Computed properties of SrInAl2Sb (P3m1)

The starting structure is that of CaAl2Ge2 (P-3m1), with Ca replaced by Sr and Ge replaced by equal parts of In and Sb in one ordered arrangement.

Structure relaxed by PBEsol in the program Quantum ESPRESSO. Relaxed separately: the machine-learned potential PET-OMAD-S.

Computing times, on virtual CPUs of a shared server
Method | k-points | One run
PBEsol (Quantum ESPRESSO) | 10×10×5 | 1.8 min on 4 CPUs
PET-OMAD-S | n/a | under 1 s on 1 CPU
One run is the wall time to compute the 5-atom cell from scratch, at fixed geometry with those k-points, plus any analysis of its bands, orbitals and charges, which differs between methods.

The density of states is a broadened average over interpolated bands, and can be 20% or more from the value at the Fermi level itself.

The crystal is trigonal, P3m1 (No. 156), with a = 4.515 Å, c = 7.799 Å. Its sites are Al 1c (2/3, 1/3, 0.361), 1b (1/3, 2/3, 0.612); Sr 1a (0, 0, 0.015); In 1b (1/3, 2/3, 0.269); Sb 1c (2/3, 1/3, 0.744).

At 0 K, PET-OMAD-S finds it unstable against strain.

Method | Formation energy (eV/atom) | Volume per atom (Å³) | Density of states at E_F (states/eV per atom)
PBEsol | −0.207 | 27.53 | 0.32
PET-OMAD-S | −0.204 | 27.40 | n/a

It has no band gap in PBEsol.